Relaxed structures from a DFT study of interstitial B in Ta3N5 (Cmcm)

They can include metastable forms and reference structures, such as a clean host or a free molecule. Learned potentials proposed many of the starting structures, and made any amorphous part.

A periodic cell (BN50Ta30, charge -1), relaxed in DD-RSH-CAM:
81
Lattice="0 -10.2616 0 0 0 10.2984 -9.6807 -5.1308 0" pbc="T T T"
Ta -7.805 -11.603 0.58
Ta -3.849 -11.608 0.58
Ta -1.953 -6.509 0.607
Ta -0.023 -1.375 0.602
N -0.029 -7.123 0.726
N -1.949 -2.001 0.726
N -5.83 -12.114 0.78
N -7.785 -7.121 0.77
N -3.881 -7.125 0.769
Ta -5.83 -6.57 0.791
N -7.925 -9.787 1.193
N -3.743 -9.795 1.194
N -0.025 -9.782 1.208
N -1.965 -4.655 1.209
N -5.822 -4.55 1.283
N -5.832 -8.127 2.49
N -1.898 -7.537 2.549
Ta -5.842 -13.05 2.556
N -7.804 -12.641 2.562
Ta -7.804 -8.275 2.591
Ta -3.874 -8.275 2.598
Ta -0.044 -8.245 2.565
B -5.815 -5.195 2.55
Ta -1.959 -3.119 2.571
N -3.857 -2.383 2.567
N -0.085 -2.395 2.562
N -5.832 -4.558 3.824
N -9.677 -14.919 3.933
N -1.992 -4.662 3.933
N -7.894 -9.796 3.952
N -3.765 -9.797 3.955
Ta -5.823 -6.571 4.244
N -5.833 -12.126 4.344
N -7.796 -7.16 4.401
N -3.861 -7.153 4.39
N -0.031 -7.131 4.397
N -1.948 -2.005 4.405
Ta -0.005 -1.386 4.531
Ta -7.808 -11.622 4.561
Ta -3.849 -11.625 4.561
Ta -1.965 -6.526 4.556
Ta -1.97 -3.775 5.748
Ta -7.764 -8.879 5.761
Ta -3.907 -8.881 5.766
Ta -0.018 -8.901 5.757
Ta -5.834 -3.831 5.779
N -7.746 -13.432 5.898
N -5.831 -8.307 5.877
N -1.947 -8.293 5.946
N -3.908 -3.163 5.904
N -0.035 -3.165 5.944
N -5.828 -5.654 6.281
N -7.757 -10.752 6.381
N -3.902 -10.748 6.38
N -1.951 -5.619 6.372
N -0.025 -0.485 6.364
N -5.83 -13.056 7.72
N -9.677 -12.938 7.726
Ta -7.755 -12.281 7.714
Ta -3.881 -12.288 7.718
N -7.75 -7.826 7.724
N -3.909 -7.823 7.721
Ta -1.942 -7.159 7.727
Ta -5.816 -7.114 7.694
N -1.975 -2.677 7.725
Ta -0.013 -2.025 7.715
N -7.732 -10.735 9.054
N -3.921 -10.738 9.055
N -5.832 -5.638 9.137
N -1.959 -5.615 9.07
N -0.009 -0.48 9.067
N -7.752 -13.42 9.547
N -1.952 -8.29 9.511
N -3.906 -3.16 9.537
N -0.028 -3.148 9.506
N -5.831 -8.279 9.579
Ta -5.838 -3.799 9.621
Ta -7.763 -8.875 9.685
Ta -3.908 -8.879 9.695
Ta -0.019 -8.895 9.675
Ta -1.968 -3.764 9.678

A periodic cell (BN50Ta30, charge +2, net moment 1 μB), relaxed in DD-RSH-CAM:
81
Lattice="0 -10.2616 0 0 0 10.2984 -9.6807 -5.1308 0" pbc="T T T"
Ta -5.783 -6.492 0.543
Ta -7.714 -11.693 0.636
Ta -3.865 -11.665 0.58
Ta -1.944 -6.503 0.63
Ta -0.083 -1.323 0.567
N -5.8 -12.303 0.748
N -1.968 -2 0.717
N -9.669 -12.202 0.774
N -3.895 -7.114 0.821
N -7.775 -7.005 0.808
N -3.756 -9.828 1.185
N -0.048 -9.752 1.205
N -5.802 -4.677 1.216
N -1.96 -4.65 1.209
N -7.397 -9.761 1.323
N -7.73 -12.678 2.576
B -6.548 -9.521 2.574
Ta -3.845 -8.369 2.57
N -5.843 -8.165 2.567
Ta -0.031 -8.237 2.571
Ta -7.965 -7.901 2.565
N -1.919 -7.565 2.572
Ta -5.805 -3.165 2.575
Ta -2.025 -3.152 2.572
N -3.9 -2.437 2.571
N -0.184 -2.345 2.57
N -7.384 -9.764 3.83
N -0.038 -9.755 3.944
N -5.79 -4.678 3.933
N -1.95 -4.651 3.937
N -3.762 -9.829 3.961
N -3.896 -7.118 4.324
N -7.771 -7.008 4.329
N -5.799 -12.302 4.399
N -9.672 -12.202 4.371
N -1.967 -2.002 4.426
Ta -7.72 -11.699 4.511
Ta -1.947 -6.503 4.519
Ta -3.867 -11.664 4.57
Ta -5.786 -6.492 4.606
Ta -0.08 -1.329 4.576
Ta -7.712 -8.888 5.744
Ta -3.85 -8.906 5.765
Ta -0.007 -8.861 5.765
Ta -1.917 -3.765 5.776
Ta -5.797 -3.747 5.775
N -7.739 -13.357 5.9
N -9.646 -8.27 5.891
N -5.793 -8.279 5.919
N -1.932 -8.268 5.908
N -3.868 -3.179 5.948
N -7.801 -10.71 6.32
N -3.906 -10.749 6.38
N -5.805 -5.63 6.368
N -1.935 -5.616 6.361
N -0.005 -0.452 6.384
N -5.829 -12.965 7.722
N -9.669 -12.937 7.724
Ta -3.859 -12.287 7.724
Ta -7.752 -12.232 7.722
N -7.725 -7.88 7.727
N -3.859 -7.845 7.724
Ta -5.787 -7.18 7.726
Ta -9.653 -7.141 7.72
Ta -1.93 -7.126 7.723
N -1.905 -2.684 7.723
N -7.798 -10.709 9.126
N -3.91 -10.749 9.063
N -5.797 -5.63 9.077
N -1.927 -5.616 9.082
N -0.002 -0.452 9.055
N -7.74 -13.357 9.544
N -5.794 -8.28 9.533
N -1.933 -8.267 9.54
N -3.872 -3.177 9.499
N -9.652 -8.269 9.554
Ta -7.72 -8.882 9.691
Ta -3.852 -8.907 9.673
Ta -0.01 -8.86 9.677
Ta -1.922 -3.765 9.665
Ta -5.802 -3.747 9.672
